Relaxed structures: RbMgMnCl6

Films of RbMgMnCl6 with (100) faces were cut to different thicknesses. Each has the bulk's composition, and bare surfaces. Indices refer to the conventional cell of the ordered crystal (C2). The in-plane lattice was held at the bulk's, and all atoms relaxed.

RbMgMnCl6 (C2), spin-polarized, relaxed in PBEsol:
{"group": "C2", "cell": {"a": 6.507, "b": 10.606, "c": 7.323, "beta": 92.43}, "sites": [["Cl", "4c", 0.1286, 0.4866, 0.6842], ["Cl", "4c", 0.1729, 0.1832, 0.6762], ["Cl", "4c", 0.1914, 0.8124, 0.7063], ["Mg", "2b", 0, 0.6747, 0.5], ["Mn", "2b", 0, 0.33, 0.5], ["Rb", "2a", 0, 0.0008, 0]]}

RbMgMnCl6 (C2), spin-polarized, relaxed in r2SCAN:
{"group": "C2", "cell": {"a": 6.547, "b": 10.701, "c": 7.394, "beta": 92.43}, "sites": [["Cl", "4c", 0.1294, 0.4872, 0.684], ["Cl", "4c", 0.1738, 0.1823, 0.6761], ["Cl", "4c", 0.1886, 0.8123, 0.7046], ["Mg", "2b", 0, 0.6742, 0.5], ["Mn", "2b", 0, 0.33, 0.5], ["Rb", "2a", 0, 0.002, 0]]}

RbMgMnCl6 (C2), spin-polarized, relaxed in r2SCAN+rVV10:
{"group": "C2", "cell": {"a": 6.507, "b": 10.621, "c": 7.266, "beta": 92.66}, "sites": [["Cl", "4c", 0.131, 0.4873, 0.6872], ["Cl", "4c", 0.1755, 0.1811, 0.6789], ["Cl", "4c", 0.1903, 0.8126, 0.7088], ["Mg", "2b", 0, 0.6742, 0.5], ["Mn", "2b", 0, 0.3296, 0.5], ["Rb", "2a", 0, 0.0041, 0]]}

The (100) surface of RbMgMnCl6 (C2), 6.5 Å film, spin-polarized, relaxed in HSE06:
18
Lattice="7.4181 0 0 0 10.7787 0 0 0 18.7382" pbc="T T F"
Cl 5.954 2.917 6.313
Cl 5.227 7.389 7.036
Cl 5.962 10.454 7.604
Mg 4.594 1.842 7.78
Cl 2.848 0.114 7.96
Rb 7.358 5.102 8.097
Mn 4.268 9.053 8.133
Cl 2.915 3.564 8.258
Cl 2.424 7.743 8.659
Cl 5.412 2.354 10.079
Cl 4.922 8.953 10.48
Mn 3.568 3.664 10.605
Rb 0.478 10.491 10.641
Cl 4.988 5.504 10.778
Mg 3.242 7.232 10.958
Cl 1.874 5.065 11.134
Cl 2.609 2 11.702
Cl 1.882 8.306 12.425

The (100) surface of RbMgMnCl6 (C2), 6.5 Å film, spin-polarized, relaxed in PBEsol:
18
Lattice="7.3229 0 0 0 10.6065 0 0 0 18.7382" pbc="T T F"
Cl 5.944 2.896 6.347
Cl 5.143 7.223 7.135
Cl 5.887 10.269 7.602
Mg 4.556 1.816 7.787
Cl 2.794 0.115 7.941
Rb 7.238 4.994 8.249
Mn 4.198 8.902 8.162
Cl 2.896 3.555 8.272
Cl 2.344 7.638 8.672
Cl 5.392 2.335 10.066
Cl 4.839 8.858 10.466
Rb 0.497 10.297 10.489
Mn 3.538 3.599 10.576
Cl 4.941 5.419 10.797
Mg 3.18 7.119 10.951
Cl 1.849 4.966 11.137
Cl 2.593 1.92 11.603
Cl 1.792 8.2 12.391

The (100) surface of RbMgMnCl6 (C2), 6.5 Å film, spin-polarized, relaxed in r2SCAN:
18
Lattice="7.3936 0 0 0 10.7009 0 0 0 18.7382" pbc="T T F"
Cl 5.991 2.907 6.325
Cl 5.18 7.274 7.125
Cl 5.938 10.361 7.584
Mg 4.603 1.836 7.772
Cl 2.826 0.137 7.94
Mn 4.227 8.983 8.15
Rb 7.331 5.045 8.233
Cl 2.946 3.588 8.25
Cl 2.352 7.701 8.685
Cl 5.458 2.351 10.053
Cl 4.864 8.938 10.488
Rb 0.479 10.395 10.505
Mn 3.583 3.632 10.589
Cl 4.984 5.487 10.798
Mg 3.207 7.186 10.966
Cl 1.872 5.01 11.154
Cl 2.631 1.923 11.613
Cl 1.819 8.258 12.413

The (100) surface of RbMgMnCl6 (C2), 6.5 Å film, spin-polarized, relaxed in r2SCAN+rVV10:
18
Lattice="7.267 0 0 0 10.6205 0 0 0 18.7382" pbc="T T F"
Cl 6.004 2.835 6.303
Cl 5.019 7.166 7.214
Cl 5.85 10.238 7.599
Mg 4.579 1.821 7.751
Cl 2.748 0.182 7.933
Cl 2.981 3.626 8.212
Rb 7.226 4.998 8.244
Mn 4.099 8.921 8.181
Cl 2.197 7.685 8.726
Cl 5.479 2.375 10.012
Cl 4.695 8.936 10.526
Rb 0.45 10.309 10.494
Mn 3.577 3.611 10.557
Cl 4.929 5.492 10.805
Mg 3.098 7.131 10.987
Cl 1.827 4.927 11.14
Cl 2.657 1.855 11.524
Cl 1.672 8.145 12.435

The (100) surface of RbMgMnCl6 (C2), 9.8 Å film, spin-polarized, relaxed in HSE06:
27
Lattice="7.4181 0 0 0 10.7787 0 0 0 21.9885" pbc="T T F"
Cl 5.015 3.222 6.275
Cl 4.934 7.482 6.465
Cl 5.375 10.621 6.971
Rb 7.299 5.155 7.373
Mg 4.034 1.85 7.824
Mn 4.087 8.99 7.85
Cl 2.528 10.683 8.272
Cl 2.649 7.455 8.795
Cl 2.442 3.359 8.882
Cl 5.306 2.028 9.94
Cl 5.489 8.774 9.871
Cl 5.337 5.276 10.182
Rb 0.279 0.052 10.994
Mn 3.988 3.614 10.994
Mg 3.988 7.249 10.994
Cl 2.638 5.276 11.806
Cl 2.67 2.028 12.048
Cl 2.486 8.774 12.117
Cl 5.533 3.359 13.106
Cl 5.327 7.455 13.193
Cl 5.447 10.683 13.717
Mn 3.888 8.99 14.138
Mg 3.942 1.85 14.165
Rb 0.676 5.155 14.615
Cl 2.601 10.621 15.017
Cl 3.041 7.482 15.523
Cl 2.96 3.222 15.713

The (100) surface of RbMgMnCl6 (C2), 9.8 Å film, spin-polarized, relaxed in PBEsol:
27
Lattice="7.3229 0 0 0 10.6065 0 0 0 21.9885" pbc="T T F"
Cl 4.921 3.216 6.33
Cl 4.729 7.306 6.539
Cl 5.18 10.431 6.941
Rb 7.172 5.103 7.444
Mg 3.925 1.823 7.856
Mn 3.937 8.834 7.891
Cl 2.408 10.511 8.338
Cl 2.515 7.345 8.886
Cl 2.36 3.327 8.951
Cl 5.394 8.666 9.816
Cl 5.226 1.965 9.941
Cl 5.255 5.184 10.147
Rb 0.275 0.04 10.994
Mn 3.937 3.54 10.994
Mg 3.937 7.136 10.994
Cl 2.618 5.184 11.842
Cl 2.648 1.965 12.048
Cl 2.479 8.666 12.172
Cl 5.513 3.327 13.038
Cl 5.358 7.345 13.103
Cl 5.465 10.511 13.65
Mg 3.948 1.823 14.133
Mn 3.936 8.834 14.098
Rb 0.701 5.103 14.544
Cl 2.693 10.431 15.047
Cl 3.144 7.306 15.449
Cl 2.952 3.216 15.658

The (100) surface of RbMgMnCl6 (C2), 9.8 Å film, spin-polarized, relaxed in r2SCAN:
27
Lattice="7.3936 0 0 0 10.7009 0 0 0 21.9885" pbc="T T F"
Cl 4.988 3.247 6.33
Cl 4.865 7.381 6.508
Cl 5.299 10.543 6.95
Rb 7.306 5.167 7.426
Mg 3.991 1.838 7.839
Mn 4.03 8.912 7.87
Cl 2.476 10.606 8.313
Cl 2.586 7.383 8.841
Cl 2.401 3.343 8.919
Cl 5.279 1.976 9.935
Cl 5.454 8.731 9.856
Cl 5.313 5.235 10.146
Rb 0.278 0.06 10.994
Mn 3.975 3.573 10.994
Mg 3.975 7.186 10.994
Cl 2.637 5.235 11.843
Cl 2.67 1.976 12.054
Cl 2.495 8.731 12.133
Cl 5.549 3.343 13.069
Cl 5.363 7.383 13.147
Cl 5.474 10.606 13.675
Mg 3.958 1.838 14.149
Mn 3.919 8.912 14.119
Rb 0.643 5.167 14.562
Cl 2.65 10.543 15.038
Cl 3.084 7.381 15.481
Cl 2.961 3.247 15.658

The (100) surface of RbMgMnCl6 (C2), 9.8 Å film, spin-polarized, relaxed in r2SCAN+rVV10:
27
Lattice="7.267 0 0 0 10.6205 0 0 0 21.9885" pbc="T T F"
Cl 4.885 3.265 6.363
Cl 4.75 7.294 6.53
Cl 5.19 10.46 6.947
Rb 7.219 5.173 7.444
Mg 3.895 1.828 7.844
Mn 3.923 8.837 7.88
Cl 2.374 10.526 8.325
Cl 2.484 7.316 8.868
Cl 2.306 3.313 8.952
Cl 5.366 8.667 9.846
Cl 5.191 1.941 9.924
Cl 5.236 5.191 10.127
Rb 0.273 0.066 10.994
Mn 3.907 3.536 10.994
Mg 3.907 7.121 10.994
Cl 2.578 5.191 11.862
Cl 2.622 1.941 12.065
Cl 2.447 8.667 12.143
Cl 5.507 3.313 13.036
Cl 5.329 7.316 13.121
Cl 5.439 10.526 13.663
Mg 3.918 1.828 14.145
Mn 3.89 8.837 14.109
Rb 0.594 5.173 14.545
Cl 2.623 10.46 15.042
Cl 3.063 7.294 15.458
Cl 2.928 3.265 15.625

The (100) surface of RbMgMnCl6 (C2), 13.0 Å film, spin-polarized, relaxed in HSE06:
36
Lattice="7.4181 0 0 0 10.7787 0 0 0 25.2389" pbc="T T F"
Cl 4.967 3.205 6.218
Cl 4.976 7.45 6.489
Cl 5.479 10.594 7.028
Rb 7.279 5.08 7.368
Mg 4.043 1.838 7.795
Mn 4.128 8.984 7.845
Cl 2.517 10.68 8.043
Cl 2.615 7.505 8.777
Cl 2.393 3.276 8.889
Cl 5.32 2.047 9.894
Cl 5.423 8.81 9.915
Cl 5.235 5.302 10.111
Rb 0.46 0.059 10.7
Mn 3.96 3.605 10.973
Mg 3.881 7.269 10.995
Cl 2.583 5.25 11.801
Cl 2.79 1.981 12.1
Cl 2.51 8.813 12.22
Cl 5.605 3.423 13.019
Cl 5.325 7.371 13.139
Cl 5.532 10.639 13.438
Mg 4.234 1.88 14.244
Mn 4.155 8.995 14.266
Rb 0.237 5.448 14.539
Cl 2.88 10.691 15.128
Cl 2.692 3.421 15.324
Cl 2.795 7.436 15.345
Cl 5.722 8.665 16.35
Cl 5.5 2.116 16.462
Cl 5.597 5.29 17.196
Mn 3.987 3.594 17.394
Mg 4.072 7.227 17.444
Rb 0.836 10.469 17.87
Cl 2.636 5.205 18.211
Cl 3.139 2.06 18.75
Cl 3.148 8.594 19.021

The (100) surface of RbMgMnCl6 (C2), 13.0 Å film, spin-polarized, relaxed in PBEsol:
36
Lattice="7.3229 0 0 0 10.6065 0 0 0 25.2389" pbc="T T F"
Cl 4.876 3.204 6.303
Cl 4.87 7.284 6.632
Cl 5.36 10.415 7.086
Rb 7.167 4.996 7.502
Mg 3.946 1.803 7.85
Mn 4.021 8.833 7.923
Cl 2.407 10.493 8.063
Cl 2.498 7.395 8.854
Cl 2.292 3.205 8.987
Cl 5.235 2.002 9.929
Cl 5.299 8.721 9.952
Cl 5.112 5.222 10.105
Rb 0.45 0.082 10.705
Mn 3.886 3.538 11.003
Mg 3.779 7.154 11.026
Cl 2.511 5.147 11.851
Cl 2.757 1.92 12.13
Cl 2.442 8.707 12.275
Cl 5.569 3.404 12.964
Cl 5.253 7.223 13.109
Cl 5.499 10.45 13.388
Mg 4.232 1.851 14.213
Mn 4.124 8.841 14.236
Rb 0.238 5.386 14.533
Cl 2.898 10.525 15.134
Cl 2.712 3.418 15.287
Cl 2.776 7.305 15.31
Cl 5.719 8.508 16.252
Cl 5.513 2.091 16.385
Cl 5.604 5.19 17.176
Mn 3.989 3.53 17.316
Mg 4.064 7.106 17.388
Rb 0.844 10.299 17.737
Cl 2.651 5.112 18.153
Cl 3.141 1.981 18.607
Cl 3.135 8.507 18.936

The (100) surface of RbMgMnCl6 (C2), 13.0 Å film, spin-polarized, relaxed in r2SCAN:
36
Lattice="7.3936 0 0 0 10.7009 0 0 0 25.2389" pbc="T T F"
Cl 4.937 3.227 6.281
Cl 4.92 7.344 6.566
Cl 5.445 10.511 7.058
Rb 7.281 5.075 7.453
Mg 4.008 1.822 7.823
Mn 4.079 8.91 7.884
Cl 2.461 10.605 8.026
Cl 2.534 7.455 8.832
Cl 2.339 3.238 8.944
Cl 5.289 2.006 9.909
Cl 5.359 8.775 9.944
Cl 5.17 5.27 10.087
Rb 0.454 0.08 10.676
Mn 3.928 3.57 10.995
Mg 3.827 7.209 11.016
Cl 2.538 5.207 11.848
Cl 2.782 1.929 12.125
Cl 2.485 8.78 12.25
Cl 5.603 3.43 12.989
Cl 5.306 7.279 13.114
Cl 5.55 10.557 13.39
Mg 4.262 1.858 14.223
Mn 4.16 8.92 14.244
Rb 0.241 5.43 14.563
Cl 2.918 10.62 15.152
Cl 2.729 3.424 15.295
Cl 2.799 7.356 15.33
Cl 5.749 8.589 16.294
Cl 5.554 2.105 16.407
Cl 5.627 5.254 17.213
Mn 4.009 3.56 17.355
Mg 4.08 7.173 17.416
Rb 0.807 10.426 17.786
Cl 2.643 5.16 18.181
Cl 3.169 1.993 18.673
Cl 3.151 8.578 18.958

The (100) surface of RbMgMnCl6 (C2), 13.0 Å film, spin-polarized, relaxed in r2SCAN+rVV10:
36
Lattice="7.267 0 0 0 10.6205 0 0 0 25.2389" pbc="T T F"
Cl 4.842 3.258 6.355
Cl 4.801 7.256 6.61
Cl 5.367 10.427 7.097
Rb 7.2 5.099 7.512
Mg 3.912 1.813 7.849
Mn 3.974 8.844 7.907
Cl 2.349 10.53 7.961
Cl 2.406 7.416 8.866
Cl 2.219 3.178 9.004
Cl 5.172 1.957 9.937
Cl 5.24 8.72 9.962
Cl 5.042 5.221 10.069
Rb 0.457 0.087 10.636
Mn 3.827 3.529 11.02
Mg 3.721 7.142 11.029
Cl 2.438 5.161 11.882
Cl 2.703 1.892 12.167
Cl 2.409 8.724 12.274
Cl 5.541 3.414 12.965
Cl 5.246 7.202 13.072
Cl 5.511 10.472 13.357
Mg 4.228 1.832 14.21
Mn 4.122 8.839 14.219
Rb 0.225 5.397 14.602
Cl 2.908 10.531 15.17
Cl 2.709 3.409 15.277
Cl 2.777 7.267 15.302
Cl 5.731 8.489 16.235
Cl 5.543 2.105 16.373
Mn 3.976 3.534 17.332
Cl 5.601 5.219 17.278
Mg 4.038 7.123 17.389
Rb 0.75 10.409 17.727
Cl 2.583 5.117 18.141
Cl 3.149 1.946 18.629
Cl 3.108 8.568 18.884
